U3Si (I4/mmm)

The starting structure is Materials Project mp-956.

Method
We optimised the atoms and lattice with plane-wave PBEsol in our DFT code, keeping the symmetry. We then ran the hybrid HSE06 (our DFT code) on the result. For comparison we relaxed it with the machine-learned potential PET-OMat-S.

Computing times, on virtual CPUs of a shared AMD EPYC server
Method | k-points | One run
PBEsol (our DFT code) | 8×8×8 | 2 min on 1 CPU
r2SCAN (VASP) | 8×8×8 | not given
MS-PBEl (VASP) | 8×8×8 | not given
HSE06 (our DFT code) | 7×7×7 | 3 min on 16 CPUs
PET-OMat-S | n/a | under 1 s on 1 CPU
One run is the wall time to compute the 8-atom cell from scratch, at fixed geometry with those k-points, plus any analysis of its bands, orbitals and charges, which differs between methods.

The cell relaxed into a higher symmetry, space group 139. Spin-orbit coupling is strong in a 5f shell, and a method leaves it out unless its name or settings say otherwise. Spin-orbit coupling splits 5f bands by about 1 eV, so the gaps, masses and densities of states of a method without it are rough. HSE06 tends to make a metal's bands too wide and its moments too large, so a GGA is often nearer to measurement. The density of states is a broadened average over interpolated bands, and can be 20% or more from the value at the Fermi level itself. The k-mesh alone can make changes of about 3% in the density of states, so its trend here is hardly resolved.

Structure
data_U3Si
_symmetry_space_group_name_H-M 'I4/mmm'
_symmetry_Int_Tables_number 139
_cell_length_a 5.924
_cell_length_b 5.924
_cell_length_c 8.379
_cell_angle_alpha 90
_cell_angle_beta 90
_cell_angle_gamma 90
loop_
_atom_site_label
_atom_site_fract_x
_atom_site_fract_y
_atom_site_fract_z
Si1 0 0.5 0.25
U1 0.2669 0.2669 0
U2 0 0 0.2128

Properties
Property | PBEsol | HSE06 | PET-OMat-S
Formation energy (eV/atom) | −0.238 | n/a | −0.264
Volume per atom (Å³) | 18.38 | n/a | 19.09
Bulk modulus (GPa) | 162 | n/a | 130
Density of states at E_F (states/eV per atom) | 2.08 | 1.11 | n/a
Shear modulus (GPa) | 104 | n/a | 94
Debye temperature from elasticity (K) | 311 | n/a | 297

It has no band gap in PBEsol, and the states at the Fermi level are mainly U f. It has none in HSE06 either.

Stability
At 0 K, PBEsol finds no imaginary vibration at the zone centre.